Relaxed structures: Ga3PAs2

The P and As atoms of Ga3PAs2 were arranged in different patterns on the sites that they share. All patterns used one cell of 12 atoms with 6 of these sites, and the atoms and the lattice relaxed.

Ga3PAs2 (Cm), Cm order with 44% unlike pairs, relaxed in PBEsol (VASP):
{"group": "Cm", "cell": {"a": 20.513, "b": 3.95, "c": 6.84, "beta": 109.45}, "sites": [["As", "2a", 0.126, 0, 0.1277], ["As", "2a", 0.2908, 0.5, 0.1232], ["As", "2a", 0.4581, 0.5, 0.6245], ["As", "2a", 0.4584, 0, 0.1253], ["Ga", "2a", 0.0006, 0, 0.0007], ["Ga", "2a", 0.0029, 0.5, 0.5027], ["Ga", "2a", 0.1651, 0.5, 0.9903], ["Ga", "2a", 0.1681, 0, 0.509], ["Ga", "2a", 0.3308, 0.5, 0.5038], ["Ga", "2a", 0.3325, 0, 0.9932], ["P", "2a", 0.1258, 0.5, 0.6238], ["P", "2a", 0.291, 0, 0.6259]]}

Ga3PAs2 (Cm), Cm order with 50% unlike pairs, relaxed in PBEsol (VASP):
{"group": "Cm", "cell": {"a": 20.515, "b": 3.95, "c": 6.839, "beta": 109.47}, "sites": [["As", "2a", 0.1263, 0, 0.1231], ["As", "2a", 0.2919, 0, 0.6246], ["As", "2a", 0.4588, 0.5, 0.6203], ["As", "2a", 0.4593, 0, 0.1278], ["Ga", "2a", 0, 0, 0.9965], ["Ga", "2a", 0.005, 0.5, 0.5054], ["Ga", "2a", 0.1656, 0, 0.5032], ["Ga", "2a", 0.1694, 0.5, 0.9945], ["Ga", "2a", 0.3321, 0.5, 0.4881], ["Ga", "2a", 0.3329, 0, 0.0055], ["P", "2a", 0.127, 0.5, 0.6265], ["P", "2a", 0.2917, 0.5, 0.121]]}

Ga3PAs2 (Cm), relaxed in PBEsol (VASP):
{"group": "Cm", "cell": {"a": 6.838, "b": 3.95, "c": 9.677, "beta": 90.02}, "sites": [["As", "2a", 0.1648, 0.5, 0.0789], ["As", "2a", 0.3315, 0, 0.4184], ["Ga", "2a", 0.1648, 0.5, 0.3316], ["Ga", "2a", 0.3314, 0, 0.6717], ["Ga", "2a", 0.4981, 0.5, 0.9918], ["P", "2a", 0.4981, 0.5, 0.7482]]}
